Computed properties of Sn4Pb3GeSe2Te6 (Pm)

This crystal was built from Sn2Ge2SeTe3 (R3m; itself made from GeTe by substitution) by replacing 75% of the Ge by Pb in an ordered pattern.

How was it computed?
The geometry is from PBEsol (VASP, 500 eV cutoff) under symmetry constraints. Single-point runs followed with the hybrid HSE06 (VASP). Values from the machine-learned potential PET-MAD-S 1.6 follow a separate relaxation.

Computing times, on virtual CPUs of a shared AMD EPYC server
Method | k-points | One run
PBEsol (VASP) | 6×4×2 | not given
r2SCAN (GPAW) | 6×4×2 | 9.1 min on 8 CPUs
PBE0 (VASP) | 3×2×1 | not given
HSE06 (VASP) | 3×2×1 | not given
PET-MAD-S 1.6 | n/a | under 1 s on 1 CPU
One run is the wall time to compute the 16-atom cell from scratch, at fixed geometry with those k-points, plus any analysis of its bands, orbitals and charges, which differs between methods.

Spin-orbit coupling is left out of the properties listed below, though the crystal holds Pb and Te.

Where are the atoms?
The crystal is monoclinic (Pm). Its primitive cell in extended XYZ format, in Å:
16
Lattice="4.3886 0 0 0 -7.6935 0.0166 0 2.5962 -14.3222" pbc="T T T"
Ge 2.194 -6.251 -6.943
Pb 0 -2.513 -6.923
Pb 0 0.034 -10.702
Pb 2.194 -3.763 -10.626
Se 0 0.1 -5.364
Se 2.194 -4.1 -5.37
Sn 0 -0.008 -0.123
Sn 2.194 -3.761 -0.131
Sn 0 -5.129 -3.777
Sn 2.194 -1.094 -3.838
Te 2.194 -6.476 -1.887
Te 0 -2.577 -1.944
Te 0 -5.256 -8.607
Te 2.194 -1.246 -8.731
Te 2.194 1.271 -12.588
Te 0 -2.606 -12.569

What is known of its stability?
At 0 K, PET-MAD-S 1.6 finds no imaginary vibration in a supercell of 32 atoms. Its PBEsol energy of mixing from Sn2Ge2SeTe3 and Sn2Pb2SeTe3 in the R3m structure is +8 meV/atom.

What does the calculation predict?
Method | Band gap (eV) | Formation energy (eV/atom) | Volume per atom (Å³) | Bulk modulus (GPa)
PBEsol | 0.19 | −0.319 | 30.21 | n/a
HSE06 | 0.51 | n/a | n/a | n/a
PET-MAD-S 1.6 | n/a | −0.362 | 32.28 | 25

The PBEsol gap is so narrow that the bands may be crossed or inverted.